Trigonal PtAuZn2Ge2 from first principles

This crystal was derived from PtAuHg2Ge2 (R-3m; itself made from PtIn2 by substitution) by replacing Hg by Zn.

Method
The geometry is from PBE (VASP, 500 eV cutoff) under symmetry constraints. Values from the machine-learned potential SevenNet-l3i5 follow a separate relaxation.

Computing times, on virtual CPUs of a shared server
Method | k-points | One run
PBE (VASP) | 9×9×9 | 4.1 min on 1 CPU
SevenNet-l3i5 | n/a | under 1 s on 1 CPU
One run is the wall time to compute the 6-atom cell from scratch, at fixed geometry with those k-points, plus any analysis of its bands, orbitals and charges, which differs between methods.

The density of states is a broadened average over interpolated bands, and can be 20% or more from the value at the Fermi level itself.

Properties
Property | PBE | SevenNet-l3i5
Formation energy (eV/atom) | −0.251 | −0.267
Volume per atom (Å³) | 18.72 | 18.77
Density of states at E_F (states/eV per atom) | 0.35 | n/a

It has no band gap in PBE.

Stability
At 0 K, SevenNet-l3i5 finds almost no stiffness against one strain.

Structure
The crystal is trigonal (R-3m). Its primitive cell in POSCAR format:
PtAuZn2Ge2
1.0
4.2614 0 0
-2.1307 -3.6904 0
0 2.4603 -7.1426
Ge Pt Au Zn
2 1 1 2
Direct
0.6252 0.2504 0.8757
0.3748 0.7496 0.1243
0 0 0
0.5 0 0.5
0.8772 0.7544 0.6316
0.1228 0.2456 0.3684